Relaxed structures: BaCa2Sb2

Films of BaCa2Sb2 with (11-20) faces were cut to different thicknesses. Each has the bulk's composition, and bare surfaces. The in-plane lattice was held at the bulk's, and all atoms relaxed.

The (11-20) surface of BaCa2Sb2 (P-3m1), 5.1 Å film, relaxed in LDA (VASP):
10
Lattice="8.1395 0 0 0 8.8193 0 0 0 15.546" pbc="T T F"
Ca 3.022 1.384 6.529
Ca 5.117 7.436 6.529
Sb 6.081 1.532 6.581
Sb 2.059 7.287 6.581
Ba 0 4.41 6.814
Ba 0 0 8.732
Sb 2.059 2.878 8.965
Ca 5.117 3.026 9.017
Ca 3.022 5.793 9.017
Sb 6.081 5.942 8.965

The (11-20) surface of BaCa2Sb2 (P-3m1), 7.6 Å film, relaxed in LDA (VASP):
15
Lattice="8.1395 0 0 0 8.8193 0 0 0 18.092" pbc="T T F"
Sb 6.059 1.562 6.489
Sb 2.08 7.257 6.489
Ca 2.993 1.322 6.551
Ca 5.146 7.497 6.551
Ba 0 4.41 6.721
Ba 0 0 9.046
Sb 1.996 2.922 9.046
Ca 5.164 2.9 9.046
Ca 2.975 5.919 9.046
Sb 6.143 5.897 9.046
Ba 0 4.41 11.371
Ca 2.993 1.322 11.541
Ca 5.146 7.497 11.541
Sb 6.059 1.562 11.603
Sb 2.08 7.257 11.603

The (11-20) surface of BaCa2Sb2 (P-3m1), 10.2 Å film, relaxed in LDA (VASP):
20
Lattice="8.1395 0 0 0 8.8193 0 0 0 20.6379" pbc="T T F"
Ca 3.011 1.351 6.548
Sb 6.067 1.542 6.54
Sb 2.073 7.278 6.54
Ca 5.128 7.468 6.548
Ba 0 4.41 6.74
Ba 0 0 8.936
Sb 2.011 2.932 8.996
Sb 6.128 5.887 8.996
Ca 5.189 2.934 9.072
Ca 2.951 5.885 9.072
Ca 2.951 1.475 11.566
Sb 6.128 1.477 11.642
Sb 2.011 7.342 11.642
Ca 5.189 7.344 11.566
Ba 0 4.41 11.702
Ba 0 0 13.898
Sb 2.073 2.868 14.098
Ca 5.128 3.058 14.09
Ca 3.011 5.761 14.09
Sb 6.067 5.951 14.098
